Relaxed structures: AgH3NBr

In AgH3NBr, a fraction x of the Br atoms was replaced by I. Every composition used one cell of 12 atoms with 2 of these sites, and the atoms and the lattice relaxed.

AgH3NBr (P21/m), relaxed in TM (VASP):
{"group": "P2_1/m", "cell": {"a": 4.071, "b": 5.665, "c": 6.858, "beta": 94.97}, "sites": [["Ag", "2e", 0.1753, 0.25, 0.0214], ["Br", "2e", 0.4402, 0.75, 0.2522], ["H", "2e", 0.1562, 0.25, 0.4183], ["H", "4f", 0.1735, 0.6038, 0.6752], ["N", "2e", 0.0299, 0.75, 0.6928]]}

Ag2H6N2IBr (Pm), relaxed in PBEsol (our DFT code):
{"group": "Pm", "cell": {"a": 4.385, "b": 6.018, "c": 6.819, "beta": 97.97}, "sites": [["Ag", "1a", 0.129, 0, 0.0219], ["Ag", "1b", 0.8638, 0.5, 0.9774], ["Br", "1b", 0.5197, 0.5, 0.2394], ["H", "1a", 0.1108, 0, 0.4223], ["H", "1b", 0.8777, 0.5, 0.5802], ["H", "2c", 0.1836, 0.3621, 0.6921], ["H", "2c", 0.8081, 0.1387, 0.306], ["I", "1a", 0.5239, 0, 0.7614], ["N", "1a", 0.9449, 0, 0.2994], ["N", "1b", 0.0467, 0.5, 0.7017]]}

Ag2H6N2IBr (Pm), relaxed in TM (VASP):
{"group": "Pm", "cell": {"a": 4.327, "b": 5.737, "c": 6.902, "beta": 96.47}, "sites": [["Ag", "1a", 0.1677, 0, 0.0329], ["Ag", "1b", 0.8661, 0.5, 0.9833], ["Br", "1b", 0.4548, 0.5, 0.2328], ["H", "1a", 0.1329, 0, 0.4308], ["H", "1b", 0.8398, 0.5, 0.5796], ["H", "2c", 0.1601, 0.3562, 0.6632], ["H", "2c", 0.8264, 0.1441, 0.3244], ["I", "1a", 0.574, 0, 0.7669], ["N", "1a", 0.9644, 0, 0.3136], ["N", "1b", 0.0272, 0.5, 0.6851]]}

AgH3NI (P21/m), relaxed in r2SCAN (our DFT code):
{"group": "P2_1/m", "cell": {"a": 4.494, "b": 6.176, "c": 7.131, "beta": 96.37}, "sites": [["Ag", "2e", 0.1257, 0.25, 0.0159], ["H", "2e", 0.1367, 0.25, 0.4066], ["H", "4f", 0.1629, 0.6175, 0.6832], ["I", "2e", 0.4597, 0.75, 0.2341], ["N", "2e", 0.0338, 0.75, 0.6998]]}

AgH3NI (P21/m), relaxed in PBEsol (our DFT code):
{"group": "P2_1/m", "cell": {"a": 4.429, "b": 6.098, "c": 6.997, "beta": 97.29}, "sites": [["Ag", "2e", 0.1103, 0.25, 0.0131], ["H", "2e", 0.1369, 0.25, 0.41], ["H", "4f", 0.1718, 0.6138, 0.6873], ["I", "2e", 0.478, 0.75, 0.2352], ["N", "2e", 0.0385, 0.75, 0.7018]]}

AgH3NI (P21/m), relaxed in TM (VASP):
{"group": "P2_1/m", "cell": {"a": 4.45, "b": 5.827, "c": 7.03, "beta": 95.44}, "sites": [["Ag", "2e", 0.13, 0.25, 0.0198], ["H", "2e", 0.1519, 0.25, 0.4181], ["H", "4f", 0.157, 0.6085, 0.6642], ["I", "2e", 0.435, 0.75, 0.2297], ["N", "2e", 0.027, 0.75, 0.6853]]}
